Relaxed structures: RhCo

Biaxial strain was applied to RhCo in the (0001) plane. Positive strain is tensile. The atoms and the rest of the lattice relaxed, so that the only stress is the imposed one.

RhCo (P-6m2), +1% biaxial strain in the (0001) plane, spin-polarized, relaxed in PBEsol:
{"group": "P-6m2", "cell": {"a": 2.646, "c": 4.117}, "sites": [["Co", "1a", 0, 0, 0], ["Rh", "1d", "1/3", "2/3", 0.5]]}

RhCo (P-6m2), +2% biaxial strain in the (0001) plane, spin-polarized, relaxed in PBEsol:
{"group": "P-6m2", "cell": {"a": 2.672, "c": 4.092}, "sites": [["Co", "1a", 0, 0, 0], ["Rh", "1d", "1/3", "2/3", 0.5]]}

RhCo (P-6m2), +3% biaxial strain in the (0001) plane, spin-polarized, relaxed in PBEsol:
{"group": "P-6m2", "cell": {"a": 2.698, "c": 4.066}, "sites": [["Co", "1a", 0, 0, 0], ["Rh", "1d", "1/3", "2/3", 0.5]]}

RhCo (P-6m2), +3% biaxial strain in the (0001) plane, other dimensions held, spin-polarized, relaxed in PBEsol:
{"group": "P-6m2", "cell": {"a": 2.698, "c": 4.141}, "sites": [["Co", "1a", 0, 0, 0], ["Rh", "1d", "1/3", "2/3", 0.5]]}
